Relaxed structures: Ba2YOsO6

Films of Ba2YOsO6 with (110) faces were cut to different thicknesses. Each has the bulk's composition, and bare surfaces. The in-plane lattice was held at the bulk's, and all atoms relaxed.

Ba2YOsO6 (Fm-3m), spin-polarized, not the ground state, relaxed in r2SCAN:
{"group": "Fm-3m", "cell": {"a": 8.376}, "sites": [["Ba", "8c", 0.25, 0.25, 0.25], ["O", "24e", 0, 0, 0.2652], ["Os", "4b", 0, 0, 0.5], ["Y", "4a", 0, 0, 0]]}

Ba2YOsO6 (Fm-3m), spin-polarized, not the ground state, relaxed in PBEsol:
{"group": "Fm-3m", "cell": {"a": 8.315}, "sites": [["Ba", "8c", 0.25, 0.25, 0.25], ["O", "24e", 0, 0, 0.2649], ["Os", "4b", 0, 0, 0.5], ["Y", "4a", 0, 0, 0]]}

The (110) surface of Ba2YOsO6 (Fm-3m), 5.9 Å film, spin-polarized, not the ground state, relaxed in r2SCAN:
20
Lattice="5.9229 0 0 0 8.3762 0 0 0 18.7048" pbc="T T F"
O 1.493 0 6.799
O 4.43 0 6.799
Os 2.961 0 7.924
Ba 0 1.84 7.945
O 2.961 2.01 7.945
Y 2.961 4.188 7.856
O 2.961 6.367 7.945
Ba 0 6.536 7.945
O 1.389 4.188 9.187
O 4.534 4.188 9.187
O 1.572 0 9.518
O 4.35 0 9.518
Y 0 0 10.849
O 0 2.178 10.76
Ba 2.961 2.348 10.76
Os 0 4.188 10.781
Ba 2.961 6.029 10.76
O 0 6.198 10.76
O 1.469 4.188 11.906
O 4.454 4.188 11.906

The (110) surface of Ba2YOsO6 (Fm-3m), 5.9 Å film, spin-polarized, not the ground state, relaxed in PBEsol:
20
Lattice="5.8798 0 0 0 8.3153 0 0 0 18.7048" pbc="T T F"
O 1.465 0 6.848
O 4.414 0 6.848
Y 2.94 4.158 7.84
Os 2.94 0 7.949
O 2.94 2.002 7.937
O 2.94 6.314 7.937
Ba 0 1.837 7.993
Ba 0 6.478 7.993
O 1.365 4.158 9.174
O 4.515 4.158 9.174
O 1.575 0 9.531
O 4.305 0 9.531
Ba 2.94 2.32 10.712
Ba 2.94 5.995 10.712
O 0 2.156 10.768
Os 0 4.158 10.756
O 0 6.159 10.768
Y 0 0 10.865
O 1.475 4.158 11.857
O 4.405 4.158 11.857

The (110) surface of Ba2YOsO6 (Fm-3m), 8.8 Å film, spin-polarized, not the ground state, relaxed in r2SCAN:
30
Lattice="5.9229 0 0 0 8.3762 0 0 0 21.6447" pbc="T T F"
O 1.507 0 6.624
O 4.416 0 6.624
Os 2.961 0 7.738
O 2.961 2.021 7.821
O 2.961 6.355 7.821
Ba 0 1.828 7.874
Ba 0 6.548 7.874
Y 2.961 4.188 8.036
O 1.571 0 9.272
O 4.352 0 9.272
O 1.361 4.188 9.34
O 4.562 4.188 9.34
Y 0 0 10.822
Ba 2.961 1.989 10.822
O 0 2.228 10.822
Os 0 4.188 10.822
O 0 6.149 10.822
Ba 2.961 6.388 10.822
O 1.361 4.188 12.305
O 4.562 4.188 12.305
O 1.571 0 12.373
O 4.352 0 12.373
Y 2.961 4.188 13.608
Ba 0 1.828 13.771
O 2.961 2.021 13.824
O 2.961 6.355 13.824
Ba 0 6.548 13.771
Os 2.961 0 13.907
O 1.507 0 15.02
O 4.416 0 15.02

The (110) surface of Ba2YOsO6 (Fm-3m), 8.8 Å film, spin-polarized, not the ground state, relaxed in PBEsol (doubtful):
30
Lattice="5.8798 0 0 0 8.3153 0 0 0 21.6447" pbc="T T F"
O 1.465 0 6.707
O 4.415 0 6.707
Os 2.94 0 7.747
O 2.94 2.016 7.796
O 2.94 6.299 7.796
Ba 0 1.854 7.98
Y 2.94 4.158 8.025
Ba 0 6.462 7.98
O 1.598 0 9.305
O 4.282 0 9.305
O 1.346 4.158 9.338
O 4.534 4.158 9.338
Y 0 0 10.822
Ba 2.94 1.987 10.822
O 0 2.192 10.822
Os 0 4.158 10.822
O 0 6.124 10.822
Ba 2.94 6.328 10.822
O 1.598 0 12.339
O 4.282 0 12.339
O 1.346 4.158 12.306
O 4.534 4.158 12.306
Y 2.94 4.158 13.62
Ba 0 1.854 13.665
Ba 0 6.462 13.665
O 2.94 2.016 13.848
O 2.94 6.299 13.848
Os 2.94 0 13.898
O 1.465 0 14.938
O 4.415 0 14.938

The (110) surface of Ba2YOsO6 (Fm-3m), 11.8 Å film, spin-polarized, not the ground state, relaxed in r2SCAN:
40
Lattice="5.9229 0 0 0 8.3762 0 0 0 24.5846" pbc="T T F"
O 1.503 0 6.656
O 4.42 0 6.656
Os 2.961 0 7.792
Ba 0 1.79 7.866
O 2.961 2.024 7.856
O 2.961 6.352 7.856
Ba 0 6.586 7.866
Y 2.961 4.188 7.986
O 1.553 0 9.33
O 4.37 0 9.33
O 1.364 4.188 9.299
O 4.559 4.188 9.299
Ba 2.961 2.014 10.787
O 0 2.226 10.773
Os 0 4.188 10.751
O 0 6.15 10.773
Ba 2.961 6.363 10.787
Y 0 0 10.893
O 1.389 4.188 12.122
O 4.534 4.188 12.122
O 1.572 0 12.463
O 4.351 0 12.463
Y 2.961 4.188 13.691
Os 2.961 0 13.833
O 2.961 1.962 13.811
Ba 0 2.175 13.797
Ba 0 6.202 13.797
O 2.961 6.414 13.811
O 1.598 0 15.286
O 4.325 0 15.286
O 1.409 4.188 15.255
O 4.514 4.188 15.255
Y 0 0 16.599
O 0 2.164 16.729
Ba 2.961 2.398 16.719
Ba 2.961 5.978 16.719
O 0 6.212 16.729
Os 0 4.188 16.793
O 1.459 4.188 17.929
O 4.464 4.188 17.929

The (110) surface of Ba2YOsO6 (Fm-3m), 11.8 Å film, spin-polarized, not the ground state, relaxed in PBEsol (doubtful):
40
Lattice="5.8798 0 0 0 8.3153 0 0 0 24.5846" pbc="T T F"
O 1.474 0 6.747
O 4.406 0 6.747
Os 2.94 0 7.799
O 2.94 2.012 7.823
O 2.94 6.304 7.823
Ba 0 1.834 8.033
Y 2.94 4.158 7.965
Ba 0 6.481 8.033
O 1.353 4.158 9.277
O 4.527 4.158 9.277
O 1.598 0 9.359
O 4.282 0 9.359
Os 0 4.158 10.74
Ba 2.94 2.008 10.823
O 0 2.187 10.766
O 0 6.128 10.766
Ba 2.94 6.307 10.823
Y 0 0 10.938
O 1.384 4.158 12.126
O 4.496 4.158 12.126
O 1.556 0 12.458
O 4.324 0 12.458
Y 2.94 4.158 13.647
Os 2.94 0 13.844
O 2.94 1.971 13.818
Ba 0 2.149 13.762
Ba 0 6.166 13.762
O 2.94 6.345 13.818
O 1.342 4.158 15.225
O 4.538 4.158 15.225
O 1.587 0 15.307
O 4.293 0 15.307
Y 0 0 16.62
Ba 2.94 2.323 16.552
Ba 2.94 5.992 16.552
O 0 2.146 16.762
Os 0 4.158 16.785
O 0 6.169 16.762
O 1.466 4.158 17.838
O 4.414 4.158 17.838
